Relaxed structures: Au8Ag3Ga2

Films of Au8Ag3Ga2 with (110) faces were cut to different thicknesses. Each has the bulk's composition, and bare surfaces. Indices refer to the conventional cell of the ordered crystal (Cmmm). The in-plane lattice was held at the bulk's, and all atoms relaxed.

Au8Ag3Ga2 (Cmmm), relaxed in PBEsol:
{"group": "Cmmm", "cell": {"a": 7.724, "b": 15.539, "c": 3.962}, "sites": [["Ag", "2a", 0, 0, 0], ["Ag", "4h", 0.2202, 0.5, 0.5], ["Au", "4j", 0, 0.1335, 0.5], ["Au", "4j", 0, 0.3563, 0.5], ["Au", "8p", 0.2452, 0.3664, 0], ["Ga", "4i", 0, 0.2466, 0]]}

The (110) surface of Au8Ag3Ga2 (Cmmm), 7.0 Å film, relaxed in r2SCAN:
13
Lattice="8.7209 0 0 0 4.0052 0 0 0 18.4234" pbc="T T F"
Au 4.218 0 6.513
Ga 6.756 0 7.15
Au 8.233 2.003 7.226
Ag 2.415 2.003 7.261
Au 5.356 2.003 8.125
Au 0.823 0 8.479
Ag 3.534 0 9.212
Au 6.245 0 9.945
Au 1.712 2.003 10.299
Ag 4.654 2.003 11.162
Au 7.557 2.003 11.198
Ga 0.312 0 11.274
Au 2.85 0 11.91

The (110) surface of Au8Ag3Ga2 (Cmmm), 7.0 Å film, relaxed in PBEsol:
13
Lattice="8.6762 0 0 0 3.9618 0 0 0 18.4234" pbc="T T F"
Au 4.148 0 6.532
Ga 6.694 0 7.123
Ag 2.376 1.981 7.334
Au 8.179 1.981 7.273
Au 5.301 1.981 8.107
Au 0.793 0 8.534
Ag 3.516 0 9.212
Au 6.239 0 9.889
Au 1.732 1.981 10.317
Ag 4.656 1.981 11.09
Au 7.53 1.981 11.151
Ga 0.338 0 11.301
Au 2.885 0 11.892

The (110) surface of Au8Ag3Ga2 (Cmmm), 13.9 Å film, relaxed in r2SCAN:
26
Lattice="8.7209 0 0 0 4.0052 0 0 0 25.3983" pbc="T T F"
Au 4.235 0 6.623
Ag 2.423 2.003 7.129
Au 8.241 2.003 7.123
Ga 6.772 0 7.253
Au 0.88 0 8.347
Au 5.392 2.003 8.255
Ag 3.547 0 9.326
Au 6.307 0 10.016
Au 1.667 2.003 10.207
Ga 0.088 0 10.839
Ag 4.529 2.003 11.207
Au 7.336 2.003 11.644
Au 2.513 0 11.996
Au 8.09 0 13.402
Au 3.267 2.003 13.754
Ag 6.074 2.003 14.191
Ga 1.794 0 14.559
Au 0.215 2.003 15.191
Au 4.296 0 15.383
Ag 7.056 0 16.073
Au 1.002 0 17.051
Au 5.211 2.003 17.143
Ga 3.831 0 18.145
Au 2.362 2.003 18.275
Ag 8.18 2.003 18.269
Au 6.368 0 18.775

The (110) surface of Au8Ag3Ga2 (Cmmm), 13.9 Å film, relaxed in PBEsol:
26
Lattice="8.6762 0 0 0 3.9618 0 0 0 25.3983" pbc="T T F"
Au 4.215 0 6.671
Ag 2.431 1.981 7.249
Au 8.218 1.981 7.17
Ga 6.742 0 7.294
Au 5.351 1.981 8.284
Au 0.861 0 8.407
Ag 3.526 0 9.34
Au 6.27 0 10.037
Au 1.672 1.981 10.226
Ga 0.08 0 10.88
Ag 4.495 1.981 11.184
Au 7.257 1.981 11.673
Au 2.514 0 11.991
Au 8.035 0 13.407
Au 3.291 1.981 13.725
Ag 6.053 1.981 14.214
Ga 1.792 0 14.519
Au 0.2 1.981 15.172
Au 4.279 0 15.362
Ag 7.022 0 16.058
Au 1.011 0 16.992
Au 5.198 1.981 17.114
Ga 3.807 0 18.104
Ag 8.117 1.981 18.149
Au 2.331 1.981 18.228
Au 6.333 0 18.727

The (110) surface of Au8Ag3Ga2 (Cmmm), 20.9 Å film, relaxed in r2SCAN:
39
Lattice="8.7209 0 0 0 4.0052 0 0 0 32.3732" pbc="T T F"
Au 4.297 0 6.585
Ag 2.487 2.003 7.135
Au 8.307 2.003 7.124
Ga 6.83 0 7.196
Au 5.467 2.003 8.224
Au 0.935 0 8.353
Ag 3.618 0 9.288
Au 6.38 0 10.005
Au 1.724 2.003 10.203
Ga 0.162 0 10.872
Ag 4.608 2.003 11.164
Au 7.414 2.003 11.646
Au 2.612 0 11.958
Au 8.079 0 13.446
Au 3.332 2.003 13.721
Ag 6.115 2.003 14.195
Ga 1.8 0 14.477
Au 0.215 2.003 15.244
Au 4.316 0 15.358
Ag 7.069 0 16.187
Au 1.1 0 17.015
Au 5.201 2.003 17.129
Ga 3.616 0 17.896
Ag 8.022 2.003 18.178
Au 2.084 2.003 18.652
Au 6.058 0 18.927
Au 2.804 0 20.415
Au 6.723 2.003 20.727
Ag 0.808 2.003 21.209
Ga 5.254 0 21.502
Au 3.692 2.003 22.17
Au 7.758 0 22.368
Ag 1.799 0 23.085
Au 4.481 0 24.021
Au 8.67 2.003 24.149
Ga 7.307 0 25.177
Ag 2.929 2.003 25.238
Au 5.831 2.003 25.249
Au 1.119 0 25.788

The (110) surface of Au8Ag3Ga2 (Cmmm), 20.9 Å film, relaxed in PBEsol:
39
Lattice="8.6762 0 0 0 3.9618 0 0 0 32.3732" pbc="T T F"
Au 4.28 0 6.68
Au 8.291 1.981 7.209
Ga 6.808 0 7.29
Ag 2.499 1.981 7.29
Au 5.43 1.981 8.295
Au 0.925 0 8.452
Ag 3.602 0 9.35
Au 6.35 0 10.062
Au 1.736 1.981 10.265
Ga 0.166 0 10.952
Ag 4.584 1.981 11.193
Au 7.347 1.981 11.701
Au 2.62 0 11.997
Au 8.025 0 13.484
Au 3.342 1.981 13.734
Ag 6.092 1.981 14.235
Ga 1.795 0 14.496
Au 0.203 1.981 15.26
Au 4.309 0 15.357
Ag 7.032 0 16.187
Au 1.079 0 17.016
Au 5.185 1.981 17.113
Ga 3.594 0 17.877
Ag 7.973 1.981 18.138
Au 2.046 1.981 18.639
Au 6.04 0 18.889
Au 2.769 0 20.376
Au 6.718 1.981 20.673
Ag 0.804 1.981 21.18
Ga 5.222 0 21.421
Au 3.652 1.981 22.108
Au 7.715 0 22.312
Ag 1.787 0 23.023
Au 4.463 0 23.921
Au 8.635 1.981 24.078
Ga 7.257 0 25.083
Ag 2.889 1.981 25.083
Au 5.774 1.981 25.164
Au 1.108 0 25.693
